Relaxed structures: Hg2SSe

In Hg2SSe, a fraction x of the Hg atoms was replaced by Cd. Every composition used one cell of 12 atoms with 6 of these sites, and the atoms and the lattice relaxed.

Hg2SSe (started in R3m), relaxed in r2SCAN (VASP):
{"group": "Cm", "cell": {"a": 7.422, "b": 4.285, "c": 7.441, "beta": 109.43}, "sites": [["Hg", "2a", 0.0006, 0.5, 0.5017], ["Hg", "2a", 0.0077, 0, 0.0232], ["S", "2a", 0.1295, 0, 0.3884], ["Se", "2a", 0.1279, 0.5, 0.8837]]}

CdHg5S3Se3 (Cm), relaxed in PBEsol (VASP):
{"group": "Cm", "cell": {"a": 7.352, "b": 12.733, "c": 7.368, "beta": 109.43}, "sites": [["Cd", "2a", 0.1588, 0.5, 0.9762], ["Hg", "2a", 0.1661, 0, 0.4985], ["Hg", "4b", 0.159, 0.1668, 0.9773], ["Hg", "4b", 0.1662, 0.3336, 0.4986], ["S", "2a", 0.0372, 0.5, 0.613], ["S", "4b", 0.0373, 0.1669, 0.6112], ["Se", "2a", 0.0366, 0, 0.1156], ["Se", "4b", 0.0395, 0.3344, 0.1157]]}

CdHgSSe (Cm), relaxed in PBEsol (VASP):
{"group": "Cm", "cell": {"a": 7.328, "b": 12.694, "c": 7.35, "beta": 109.51}, "sites": [["Cd", "2a", 0.3326, 0.5, 0.4987], ["Cd", "4b", 0.3251, 0.3339, 0.9769], ["Hg", "2a", 0.3262, 0, 0.9775], ["Hg", "4b", 0.3328, 0.167, 0.4983], ["S", "2a", 0.2022, 0, 0.6102], ["S", "4b", 0.2052, 0.3345, 0.6128], ["Se", "2a", 0.2079, 0.5, 0.1177], ["Se", "4b", 0.204, 0.1679, 0.1146]]}

Cd5HgS3Se3 (Cm), relaxed in r2SCAN (VASP):
{"group": "Cm", "cell": {"a": 7.37, "b": 12.764, "c": 7.378, "beta": 109.45}, "sites": [["Cd", "2a", 0.0088, 0, 0.0219], ["Cd", "4b", 0.0005, 0.1666, 0.5019], ["Cd", "4b", 0.0066, 0.3329, 0.0219], ["Hg", "2a", 0.001, 0.5, 0.503], ["S", "2a", 0.127, 0, 0.3878], ["S", "4b", 0.1304, 0.3321, 0.3878], ["Se", "2a", 0.1294, 0.5, 0.8876], ["Se", "4b", 0.1279, 0.1667, 0.8838]]}

Cd5HgS3Se3 (Cm), relaxed in PBEsol (VASP):
{"group": "Cm", "cell": {"a": 7.309, "b": 12.658, "c": 7.319, "beta": 109.45}, "sites": [["Cd", "2a", 0.4911, 0.5, 0.9775], ["Cd", "4b", 0.4931, 0.1671, 0.9776], ["Cd", "4b", 0.4996, 0.3334, 0.4987], ["Hg", "2a", 0.4991, 0, 0.4973], ["S", "2a", 0.3726, 0.5, 0.6119], ["S", "4b", 0.3697, 0.1677, 0.6119], ["Se", "2a", 0.3708, 0, 0.1127], ["Se", "4b", 0.3722, 0.3334, 0.1166]]}

Cd2SSe (R3m), relaxed in r2SCAN (VASP):
{"group": "R3m", "cell": {"a": 4.248, "c": 20.844}, "sites": [["Cd", "3a", 0, 0, 0.0074], ["Cd", "3a", 0, 0, 0.5005], ["S", "3a", 0, 0, 0.1296], ["Se", "3a", 0, 0, 0.628]]}
